Relaxed structures: In3Al5P8

One point defect at a time was put into In3Al5P8: In-on-P antisite (site 6 of 8); Al-on-P antisite (site 7 of 8); In interstitial. The perfect cell has 32 atoms. Its lattice was held, and the atoms relaxed.

A neutral In-on-P antisite (site 6 of 8) in In3Al5P8 (Cm), 32-atom cell, spin-polarized, relaxed in PBEsol:
32
Lattice="-0.604 3.9737 6.8499 0.604 3.9737 -6.8499 -13.0166 -1.9868 -0.0027" pbc="T T T"
P -12.003 1.977 -4.446
In -9.494 1.985 -4.234
P -2.131 1.978 -3.516
Al 0.238 1.978 -3.411
Al -12.707 3.976 -3.399
P -5.377 4.016 -2.851
Al -3.023 3.992 -2.6
In -8.551 1.987 -1.657
Al -6.008 1.989 -1.727
P -12.036 -0.058 -1.176
P -12.007 4.026 -1.157
Al -9.736 -0.198 -0.833
Al -9.716 4.18 -0.819
P -2.605 0.017 -0.324
P -2.451 3.964 -0.326
In -12.968 1.986 -0.058
P -5.898 5.953 0.621
P -5.814 1.996 0.663
In -3.39 5.936 0.891
In -3.331 2.017 0.981
P -9.031 -0.024 1.404
P -9.036 3.997 1.413
Al -6.668 0.002 1.68
Al -6.688 3.973 1.678
P -12.54 1.991 2.424
In -10.028 1.985 2.532
P -2.636 1.994 3.394
P -6.008 3.933 3.988
Al -3.663 3.953 4.238
P -9.255 1.99 4.937
Al -6.881 1.986 5.116
In -0.745 3.968 6.801

A neutral Al-on-P antisite (site 7 of 8) in In3Al5P8 (Cm), 32-atom cell, spin-polarized, relaxed in PBEsol:
32
Lattice="-0.604 3.9737 6.8499 0.604 3.9737 -6.8499 -13.0166 -1.9868 -0.0027" pbc="T T T"
P -11.939 1.99 -4.419
In -9.415 1.986 -4.25
P -2.085 1.999 -3.479
Al 0.267 2.003 -3.375
Al 0.239 5.945 -3.392
P -5.439 3.947 -2.796
Al -3.055 3.969 -2.586
P -8.673 1.989 -1.837
Al -6.332 1.985 -1.718
P -11.848 -0.003 -1.198
P -11.906 3.976 -1.198
Al -9.53 0.002 -0.861
Al -9.569 3.967 -0.868
P -2.391 0.009 -0.339
P -2.41 3.98 -0.342
In -12.939 1.967 -0.096
P -5.839 1.987 0.627
Al -5.87 5.955 0.67
In -3.311 1.992 0.876
In -3.305 5.973 0.902
P -9.11 3.919 1.447
P -9.09 0.047 1.455
Al -6.784 0.14 1.786
Al -6.8 3.834 1.781
P -12.677 1.985 2.415
In -10.19 1.98 2.625
P -2.739 1.979 3.339
P -6.036 3.996 4.051
Al -3.638 3.982 4.261
P -9.297 1.98 4.994
Al -6.95 1.984 4.968
In -13.525 2.005 6.782

A neutral In interstitial in In3Al5P8 (Cm), 32-atom cell, relaxed in PBEsol:
33
Lattice="-0.604 3.9737 6.8499 0.604 3.9737 -6.8499 -13.0166 -1.9868 -0.0027" pbc="T T T"
Al -5.869 3.984 -5.089
P -12.019 1.864 -4.414
In -9.342 1.918 -4.14
P -2.333 1.98 -3.506
Al -0.02 1.977 -3.453
P -5.477 3.988 -2.737
Al -3.129 4 -2.571
P -8.642 1.989 -1.743
Al -6.274 1.987 -1.679
Al -6.312 5.964 -1.683
P -11.936 -0.004 -1.401
P -11.861 3.986 -1.298
Al -9.546 3.978 -0.851
Al -9.512 0.005 -0.816
P -2.506 -0.01 -0.353
P -2.445 3.978 -0.35
In -12.993 2.076 -0.195
P -5.818 2.01 0.659
P -5.877 5.945 0.652
In -3.312 1.999 0.896
In -3.38 5.941 0.865
In -11.502 -0.014 1.229
P -9.007 3.974 1.425
P -8.806 0.008 1.524
Al -6.663 3.969 1.722
P -12.616 2.095 2.437
In -9.96 2.061 2.701
P -2.756 1.989 3.358
Al -0.395 1.983 3.412
P -6.129 3.963 4.064
Al -3.77 3.942 4.26
P -9.269 1.994 5.096
In -0.631 3.89 6.652
